Computed properties of CdFeO2 (Pmmm)

This crystal was built from CdMnO2 (P4/mmm) by replacing Mn by Fe.

Method
PBE: plane-wave DFT (Quantum ESPRESSO), gave the structure

Computing times, on virtual CPUs of a shared server
Method | k-points | One run
PBE (Quantum ESPRESSO) | 12×7×7 | 2.7 min on 8 CPUs
One run is the wall time to compute the 8-atom cell from scratch, at fixed geometry with those k-points, plus any analysis of its bands, orbitals and charges, which differs between methods.

The density of states is a broadened average over interpolated bands, and can be 20% or more from the value at the Fermi level itself. PBE often misses the gap of magnetic compounds like this one. The spins were started antiparallel, and another order may lie lower.

Properties
Formation energy (eV/atom): PBE gives −0.765
Volume per atom (Å³): PBE gives 12.05
Density of states within 0.4 eV of E_F (states/eV per atom): PBE gives 0.68

It has no band gap in PBE, and the states at the Fermi level are mainly Fe d.

Stability
The machine-learned potential MACE-MPA-0 relaxes the crystal into a higher symmetry, or very nearly so.

Structure
data_CdFeO2
_symmetry_space_group_name_H-M 'Pmmm'
_symmetry_Int_Tables_number 47
_cell_length_a 3.165
_cell_length_b 3.316
_cell_length_c 4.593
_cell_angle_alpha 90
_cell_angle_beta 90
_cell_angle_gamma 90
loop_
_atom_site_label
_atom_site_fract_x
_atom_site_fract_y
_atom_site_fract_z
O1 0.5 0.5 0
O2 0 0 0.5
Fe1 0 0 0
Cd1 0.5 0.5 0.5